BaCdSn2Te4 (P2/m)

This crystal was modelled from BaSrSn2Se4 (P2/m) by replacing Se by Te, then replacing Sr by Cd.

r2SCAN: meta-GGA DFT (our DFT code), gave the structure
PBEsol: plane-wave DFT (our DFT code), relaxed for itself
PET-OMAD-S: machine-learned potential, relaxed for itself
mBEEF: meta-GGA DFT (VASP), relaxed for itself

Computing times, on virtual CPUs of a shared AMD EPYC server
Method | k-points | One run
r2SCAN (our DFT code) | 4×6×4 | 83 s on 1 CPU
r2SCAN (VASP) | 4×6×4 | not given
PBEsol (our DFT code) | 4×6×4 | 49 s on 1 CPU
r2SCAN+SOC (our DFT code) | 4×6×4 | 3.7 min on 2 CPUs
mBEEF (VASP) | 4×6×4 | not given
HISS+SOC (our DFT code) | 2×3×2 | 4.7 min on 2 CPUs
HSE06 (VASP) | 2×4×2 | not given
PET-OMAD-S | n/a | under 1 s on 1 CPU
One run is the wall time to compute the 8-atom cell from scratch, at fixed geometry with those k-points, plus any analysis of its bands, orbitals and charges, which differs between methods. Semilocal runs correct the energies, forces and stresses of HSE06 (VASP) for a coarse k-mesh, and a single run's time leaves them out.

A machine-learned potential finds that this structure, once disturbed, distorts and gains at least 31 meV per atom. mBEEF is a meta-GGA that was fitted to molecules, solids and adsorption together.

data_BaCdSn2Te4
_symmetry_space_group_name_H-M 'P2/m'
_symmetry_Int_Tables_number 10
_cell_length_a 7.971
_cell_length_b 4.591
_cell_length_c 7.983
_cell_angle_alpha 90
_cell_angle_beta 109.39
_cell_angle_gamma 90
loop_
_atom_site_label
_atom_site_fract_x
_atom_site_fract_y
_atom_site_fract_z
Te1 0.2495 0 0.7306
Te2 0.2635 0.5 0.2715
Cd1 0 0.5 0.5
Sn1 0.5 0.5 0
Sn2 0.5 0 0.5
Ba1 0 0 0

Ba has 6 Te at 3.37 to 3.38 Å; Cd has 6 Te at 3.19 to 3.21 Å; Sn has 6 Te at 3.13 to 3.32 Å.

Property | r2SCAN | PBEsol | PET-OMAD-S | mBEEF
Formation energy (eV/atom) | −0.670 | −0.572 | −0.572 | −0.613
Volume per atom (Å³) | 34.45 | 32.96 | 33.07 | 34.39
Bulk modulus (GPa) | n/a | 42 | 38 | n/a
Shear modulus (GPa) | n/a | 16 | 14 | n/a
Debye temperature from elasticity (K) | n/a | 165 | 157 | n/a
Highest TO phonon at Γ (cm⁻¹) | n/a | 130 | 128 | n/a

It has no band gap in r2SCAN. It has none in HSE06 either.

At 0 K, PBEsol finds it unstable, with imaginary vibration at the zone centre (down to 30i cm⁻¹).